Relaxed structures from a DFT study of Zn on Nb's site in LiNbO3 (R3c)

They can include metastable forms and reference structures, such as a clean host or a free molecule. Learned potentials proposed many of the starting structures, and made any amorphous part.

A periodic cell (Li16Nb15O48Zn, charge -1, net moment 2 μB), relaxed in DD-RSH-CAM:
80
Lattice="-5.1376 -8.8986 0 -10.2753 0 0 -5.1376 -2.9662 -9.2559" pbc="T T T"
Li -17.956 -7.424 -9.246
Li -5.117 -2.951 -9.16
Nb -17.994 -10.363 -8.558
Nb -10.256 -5.918 -8.553
Nb -12.841 -10.411 -8.529
Nb -15.393 -5.926 -8.522
O -9.323 -10.537 -7.751
O -14.498 -10.616 -7.666
O -17.361 -8.839 -7.669
O -14.385 -7.257 -7.662
O -9.25 -7.225 -7.692
O -11.885 -6.211 -7.679
O -14.71 -4.47 -7.713
O -9.687 -4.419 -7.651
O -11.86 -2.779 -7.671
O -6.772 -2.832 -7.75
O -12.204 -8.908 -7.618
O -6.749 -6.16 -7.642
Li -10.195 -8.899 -7.051
Li -12.826 -4.525 -7.06
Li -15.436 -8.893 -6.978
Li -7.628 -4.439 -6.889
Zn -5.196 -3.034 -6.417
Nb -12.846 -7.43 -6.235
Nb -7.722 -7.409 -6.228
Nb -10.309 -2.935 -6.247
O -16.047 -10.32 -5.358
O -8.751 -8.719 -5.381
O -13.435 -5.899 -5.371
O -11.385 -4.215 -5.374
O -11.06 -10.349 -5.257
O -13.875 -8.705 -5.348
O -11.23 -7.712 -5.334
O -16.38 -7.643 -5.332
O -8.379 -5.934 -5.347
O -6.276 -4.339 -5.291
O -8.737 -3.201 -5.327
O -13.764 -3.077 -5.237
Li -5.14 -5.845 -4.684
Li -7.737 -10.298 -4.621
Li -10.19 -5.86 -4.553
Li -7.807 -1.52 -4.595
Nb -7.586 -4.443 -3.981
Nb -15.408 -8.875 -3.918
Nb -10.271 -8.854 -3.878
Nb -12.793 -4.477 -3.882
O -9.353 -4.734 -3.054
O -4.188 -4.664 -3.085
O -9.256 -1.278 -3.056
O -4.141 -1.326 -3.094
O -6.765 -9.151 -3.049
O -11.87 -9.089 -2.973
O -14.801 -7.381 -3.031
O -9.606 -7.386 -3.011
O -11.821 -5.787 -3.044
O -6.698 -5.757 -2.988
O -12.197 -2.974 -2.969
O -7.104 -2.902 -3.03
Li -7.691 -7.404 -2.282
Li -10.213 -3.026 -2.343
Li -5.13 -2.967 -2.329
Li -12.79 -7.41 -2.236
Nb -10.215 -5.878 -1.61
Nb -5.146 -5.937 -1.615
Nb -7.709 -1.475 -1.604
Nb -2.545 -1.475 -1.602
O -8.337 -8.85 -0.768
O -11.267 -7.191 -0.754
O -13.773 -6.142 -0.765
O -13.456 -8.856 -0.736
O -6.137 -7.212 -0.715
O -8.625 -6.142 -0.702
O -10.881 -4.392 -0.724
O -5.735 -4.406 -0.736
O -8.719 -2.78 -0.747
O -3.587 -2.759 -0.728
O -11.236 -1.698 -0.696
O -6.094 -1.718 -0.709
Li -10.312 -8.852 -0.04
Li -7.684 -4.452 -0.014

A periodic cell (Li16Nb15O48Zn, charge +2, atomic moments summing to 0.9 μB), relaxed in r2SCAN:
80
Lattice="-5.1376 -8.8986 0 -10.2753 0 0 -5.1376 -2.9662 -9.2559" pbc="T T T"
Li -15.422 -11.846 -9.236
Li -12.825 -7.407 -9.23
Li -7.744 -7.384 -9.246
Nb -17.997 -10.327 -8.551
Nb -15.394 -5.949 -8.558
Nb -10.282 -5.891 -8.559
Nb -12.841 -10.4 -8.523
O -14.458 -4.562 -7.764
O -14.567 -10.544 -7.665
O -9.356 -10.277 -7.65
O -17.266 -8.772 -7.671
O -14.403 -7.342 -7.671
O -9.223 -7.205 -7.661
O -12.141 -8.872 -7.629
O -11.915 -6.171 -7.64
O -6.756 -6.021 -7.595
O -9.659 -4.355 -7.64
O -6.877 -2.866 -7.567
O -11.923 -2.806 -7.628
Zn -5.037 -3.01 -7.253
Li -15.419 -8.886 -6.976
Li -10.259 -8.714 -7.021
Li -12.729 -4.529 -6.972
Li -7.81 -4.444 -6.971
Nb -12.889 -7.46 -6.252
Nb -7.67 -7.402 -6.263
Nb -10.308 -2.885 -6.256
O -11.158 -7.712 -5.364
O -8.304 -5.791 -5.365
O -11.395 -4.26 -5.382
O -16.171 -10.291 -5.341
O -13.848 -8.818 -5.345
O -8.736 -8.726 -5.345
O -16.288 -7.548 -5.341
O -13.49 -5.903 -5.324
O -8.661 -3.142 -5.318
O -3.89 -3.071 -5.311
O -5.874 -4.135 -5.234
Li -10.283 -5.878 -4.836
O -5.151 -3.083 -4.767
Li -7.785 -10.342 -4.572
Li -15.334 -5.986 -4.53
Li -7.903 -1.494 -4.456
Nb -15.455 -8.872 -3.952
Nb -12.766 -4.551 -3.867
Nb -7.836 -4.443 -3.863
Nb -10.19 -8.702 -3.838
O -11.903 -9.119 -3.125
O -12.223 -2.91 -3.082
O -7.066 -2.872 -3.078
O -4.146 -1.31 -3.084
O -6.805 -9.049 -2.986
O -14.768 -7.379 -2.989
O -9.492 -7.256 -2.968
O -11.82 -5.885 -3.01
O -6.718 -5.741 -3.048
O -4.218 -4.668 -3.043
O -9.468 -4.585 -3.001
O -9.319 -1.298 -2.991
Li -12.861 -7.468 -2.292
Li -10.327 -2.907 -2.292
Li -5.144 -2.937 -2.338
Li -7.634 -7.365 -2.233
Nb -5.133 -5.876 -1.591
Nb -7.69 -1.498 -1.602
Nb -2.61 -1.476 -1.605
Nb -10.269 -5.898 -1.498
Li -15.412 -8.886 -1.005
O -13.498 -8.811 -0.754
O -8.684 -2.876 -0.788
O -8.409 -8.833 -0.717
O -11.245 -7.296 -0.709
O -6.152 -7.267 -0.73
O -13.725 -6.072 -0.745
O -8.595 -6.06 -0.677
O -11.02 -4.369 -0.705
O -5.835 -4.362 -0.713
O -3.583 -2.847 -0.742
O -11.187 -1.672 -0.746
O -6.018 -1.637 -0.72
